Relaxed structures: Ag3Sn

Films of Ag3Sn with (100) faces were cut to different thicknesses. Each has the bulk's composition, and bare surfaces. The in-plane lattice was held at the bulk's, and all atoms relaxed.

Ag3Sn (I4/mmm), relaxed in r2SCAN+D3(BJ)-ATM:
{"group": "I4/mmm", "cell": {"a": 4.218, "c": 8.356}, "sites": [["Ag", "2a", 0, 0, 0], ["Ag", "4d", 0, 0.5, 0.25], ["Sn", "2b", 0, 0, 0.5]]}

The (100) surface of Ag3Sn (I4/mmm), 4.2 Å film, relaxed in r2SCAN:
8
Lattice="8.4065 0 0 0 4.2377 0 0 0 15.1119" pbc="T T F"
Sn 0 2.119 6.393
Ag 2.21 0 6.594
Ag 6.197 0 6.594
Ag 4.203 2.119 6.694
Ag 0 0 8.418
Ag 1.993 2.119 8.518
Ag 6.413 2.119 8.518
Sn 4.203 0 8.719

The (100) surface of Ag3Sn (I4/mmm), 4.2 Å film, relaxed in PBEsol:
8
Lattice="8.3127 0 0 0 4.1847 0 0 0 15.1119" pbc="T T F"
Sn 0 2.092 6.403
Ag 2.172 0 6.599
Ag 6.141 0 6.599
Ag 4.156 2.092 6.676
Ag 0 0 8.436
Ag 1.984 2.092 8.513
Ag 6.329 2.092 8.513
Sn 4.156 0 8.709

The (100) surface of Ag3Sn (I4/mmm), 4.2 Å film, relaxed in r2SCAN+D3(BJ)-ATM:
8
Lattice="8.3615 0 0 0 4.2165 0 0 0 15.1119" pbc="T T F"
Sn 0 2.108 6.388
Ag 2.192 0 6.587
Ag 6.169 0 6.587
Ag 4.181 2.108 6.679
Ag 0 0 8.433
Ag 1.989 2.108 8.524
Ag 6.373 2.108 8.524
Sn 4.181 0 8.724

The (100) surface of Ag3Sn (I4/mmm), 6.3 Å film, relaxed in r2SCAN:
12
Lattice="8.4065 0 0 0 4.2377 0 0 0 17.2238" pbc="T T F"
Sn 0 2.119 6.312
Ag 2.085 0 6.603
Ag 6.321 0 6.603
Ag 4.203 2.119 6.689
Ag 0 0 8.612
Sn 4.203 0 8.612
Ag 1.923 2.119 8.612
Ag 6.483 2.119 8.612
Ag 4.203 2.119 10.535
Ag 2.085 0 10.621
Ag 6.321 0 10.621
Sn 0 2.119 10.911

The (100) surface of Ag3Sn (I4/mmm), 6.3 Å film, relaxed in PBEsol:
12
Lattice="8.3127 0 0 0 4.1847 0 0 0 17.2238" pbc="T T F"
Sn 0 2.092 6.366
Ag 2.081 0 6.615
Ag 6.232 0 6.615
Ag 4.156 2.092 6.679
Ag 0 0 8.612
Sn 4.156 0 8.612
Ag 1.923 2.092 8.612
Ag 6.39 2.092 8.612
Ag 4.156 2.092 10.544
Ag 2.081 0 10.609
Ag 6.232 0 10.609
Sn 0 2.092 10.858

The (100) surface of Ag3Sn (I4/mmm), 6.3 Å film, relaxed in r2SCAN+D3(BJ)-ATM:
12
Lattice="8.3615 0 0 0 4.2165 0 0 0 17.2238" pbc="T T F"
Sn 0 2.108 6.307
Ag 2.077 0 6.597
Ag 6.284 0 6.597
Ag 4.181 2.108 6.683
Ag 0 0 8.612
Sn 4.181 0 8.612
Ag 1.915 2.108 8.612
Ag 6.446 2.108 8.612
Ag 4.181 2.108 10.541
Ag 2.077 0 10.627
Ag 6.284 0 10.627
Sn 0 2.108 10.917

The (100) surface of Ag3Sn (I4/mmm), 8.4 Å film, relaxed in r2SCAN:
16
Lattice="8.4065 0 0 0 4.2377 0 0 0 19.3357" pbc="T T F"
Sn 0 2.119 6.302
Ag 2.039 0 6.633
Ag 6.368 0 6.633
Ag 4.203 2.119 6.656
Sn 4.203 0 8.599
Ag 1.992 2.119 8.598
Ag 6.415 2.119 8.598
Ag 0 0 8.703
Ag 4.203 2.119 10.632
Ag 2.211 0 10.738
Ag 6.195 0 10.738
Sn 0 2.119 10.737
Ag 0 0 12.679
Ag 2.164 2.119 12.703
Ag 6.242 2.119 12.703
Sn 4.203 0 13.033

The (100) surface of Ag3Sn (I4/mmm), 8.4 Å film, relaxed in PBEsol:
16
Lattice="8.3127 0 0 0 4.1847 0 0 0 19.3357" pbc="T T F"
Sn 0 2.092 6.349
Ag 2.03 0 6.658
Ag 6.283 0 6.658
Ag 4.156 2.092 6.671
Sn 4.156 0 8.607
Ag 1.977 2.092 8.617
Ag 6.336 2.092 8.617
Ag 0 0 8.708
Ag 4.156 2.092 10.627
Ag 2.18 0 10.719
Ag 6.133 0 10.719
Sn 0 2.092 10.728
Ag 0 0 12.664
Ag 2.127 2.092 12.678
Ag 6.186 2.092 12.678
Sn 4.156 0 12.986

The (100) surface of Ag3Sn (I4/mmm), 8.4 Å film, relaxed in r2SCAN+D3(BJ)-ATM:
16
Lattice="8.3615 0 0 0 4.2165 0 0 0 19.3357" pbc="T T F"
Sn 0 2.108 6.307
Ag 2.032 0 6.634
Ag 6.33 0 6.634
Ag 4.181 2.108 6.651
Sn 4.181 0 8.597
Ag 1.983 2.108 8.605
Ag 6.378 2.108 8.605
Ag 0 0 8.707
Ag 4.181 2.108 10.629
Ag 2.198 0 10.731
Ag 6.164 0 10.731
Sn 0 2.108 10.739
Ag 0 0 12.684
Ag 2.149 2.108 12.702
Ag 6.213 2.108 12.702
Sn 4.181 0 13.029
